Magnetic moments of Rb2KNi2O4 (Cmcm)

The starting structure is that of K3Ni2O4 (Cmcm), with the K on one of its sites replaced by Rb.

VASP relaxed the atoms and the lattice in PBE+U, with PBE PAW potentials (O, K_sv, Ni_pv, Rb_sv), a 520 eV cutoff, Gaussian smearing of 0.05 eV, U = 6.2 eV on Ni d and 4×4×2 k-points along the computed cell's own vectors. r2SCAN was run once at that geometry, with no U, from the same starting spins. The spins are collinear and spin–orbit coupling is left out, so no moment has an orbital part. An atom's moment is the part within a sphere round it, so the atoms' moments needn't add up to the cell's. In a test, such moments on V to Ni lay typically 0.2 to 0.4 μB from measured ordered moments. In a test, a search of spin orders like the one below ended with antiparallel spins for three in four known antiferromagnets, and with parallel ones for seven in eight ferromagnets.

Computing times, on virtual CPUs of a shared Intel Xeon server
Method | k-points | Work | Runs | Total CPU time
PBE+U (VASP) | 4×4×2 | 1 cell of 18 atoms, relaxed | 22 | 21 h
r2SCAN (VASP) | 4×4×2 | 1 cell of 18 atoms, fixed geometry | 1 | 68 min
A total includes any relaxation, mostly from another method's geometry, and further runs for band edges, spin states, other properties or references, whose cells and meshes can differ.

The PBE+U formation energy is against the pure elements, each relaxed by the same method but with no U on Ni. It includes the fitted corrections of Wang et al. (2021) that the Materials Project uses: −0.687 eV for each O and −2.541 eV for each Ni. In a test on known compounds, such values lay typically 0.05 eV per atom from measured enthalpies, and over 0.18 in one case of ten. It doesn't show whether the crystal is stable against other compounds.

The crystal is orthorhombic (Cmcm). Its 18-atom cell in extended XYZ format, in Å:
18
Lattice="3.1223 -4.8443 0 3.1223 4.8443 0 0 0 10.8332" pbc="T T T"
O 1.88 -0.583 6.67
O 1.88 -0.583 9.58
O 4.365 -0.583 6.67
O 1.88 0.583 1.253
O 4.365 0.583 4.163
O 4.365 -0.583 9.58
O 1.88 0.583 4.163
O 4.365 0.583 1.253
K 3.122 -3.105 2.708
K 3.122 3.105 8.125
Ni 3.122 -0.563 8.125
Ni 3.122 0 5.417
Ni 3.122 0 0
Ni 3.122 0.563 2.708
Rb 3.122 -3.35 6.229
Rb 3.122 3.35 0.812
Rb 3.122 3.35 4.604
Rb 3.122 -3.35 10.021

Spin moments in μB, in the same order of atoms:
PBE+U: −0.01 0.01 −0.01 0.01 −0.01 0.01 −0.01 0.01 0.00 0.00 0.00 1.05 −1.05 0.00 0.00 0.00 0.00 0.00
r2SCAN: 0.05 −0.05 0.05 −0.05 0.05 −0.05 0.05 −0.05 0.00 0.00 0.00 0.52 −0.51 0.00 0.00 0.00 0.00 0.00

Property | Method and value
Net spin moment of the 18-atom cell | PBE+U gives 0.00 μB, r2SCAN gives 0.00 μB
Formation energy | PBE+U gives −1.277 eV/atom
Volume | PBE+U gives 18.21 Å³ per atom

In PBE+U the state given has antiparallel spins that cancel, and a gap at the computed k-points. Its spins started with sizes of 1 μB on some of the Ni. The crystal was first relaxed from a start with parallel spins, and one other pattern of signs was then tried at that geometry. That lay 12 meV per atom of Ni below the first state, so it was relaxed in its turn and is the one given. The first had parallel spins, with a net moment of 2.00 μB for this cell. An order that wasn't tried may lie lower. The relaxation kept the symmetry of the atoms and their starting spins. Any distortions of under 0.02 Å were then averaged out. r2SCAN reached another spin state than PBE+U did.